Computed properties of RbK2TaSe4 (I-42m)

This crystal was derived from RbNa2TaSe4 (I-42m) by replacing Na by K.

Method
r2SCAN: meta-GGA DFT (our DFT code), gave the structure
G0W0@HSE06: many-body GW (VASP), at the r2SCAN geometry
PBEsol: plane-wave DFT (our DFT code), relaxed for itself
MACE-MPA-0: machine-learned potential, relaxed for itself

Computing times, on virtual CPUs of a shared AMD EPYC server
Method | k-points | One run
r2SCAN (our DFT code) | 5×5×5 | 95 s on 1 CPU
PBEsol (our DFT code) | 5×5×5 | 43 s on 1 CPU
r2SCAN+D3(BJ)-ATM (our DFT code) | 5×5×5 | 55 s on 1 CPU
HSE06 (our DFT code) | 3×3×3 | 70 s on 2 CPUs
revPBE0 (our DFT code) | 3×3×3 | 87 s on 2 CPUs
G0W0@HSE06 (VASP) | 2×2×2 | not given
evGW0@r2SCAN (VASP) | 2×2×2 | not given
MACE-MPA-0 | n/a | under 1 s on 1 CPU
One run is the wall time to compute the 8-atom cell from scratch, at fixed geometry with those k-points, plus any analysis of its bands, orbitals and charges, which differs between methods.

A machine-learned potential finds that this structure, once disturbed, distorts and gains at least 28 meV per atom. The G0W0@HSE06 gap is rough, as its basis and k-mesh aren't fully converged.

Structure
Tetragonal, I-42m (No. 121), with a = 8.285 Å, c = 8.756 Å
K 4d (0, 1/2, 1/4)
Se 8i (0.170, 0.170, 0.346)
Rb 2a (0, 0, 0)
Ta 2b (0, 0, 1/2)

Stability
At 0 K, r2SCAN finds a vibration that is very soft or unstable, though local-orbital AM05 in the program SIESTA finds no imaginary vibration at the zone centre.

Properties
Property | r2SCAN | G0W0@HSE06 | PBEsol | MACE-MPA-0
Band gap (eV) | 2.50 | 4.16 | 2.14 | n/a
Formation energy (eV/atom) | −1.285 | n/a | −1.031 | −1.109
Volume per atom (Å³) | 37.56 | n/a | 36.37 | 38.38
Harmonic-mean electron mass (m_e) | 1.051 | n/a | 0.998 | n/a
Harmonic-mean hole mass (m_e) | 1.39 | n/a | 1.25 | n/a
Mean electronic permittivity | 3.47 | n/a | 3.82 | n/a

In r2SCAN the gap is direct; the valence edge is mainly Se p; the conduction edge is mainly Ta d and Rb s. The self-consistent evGW0@r2SCAN in the program VASP gives a band gap of 4.30 eV.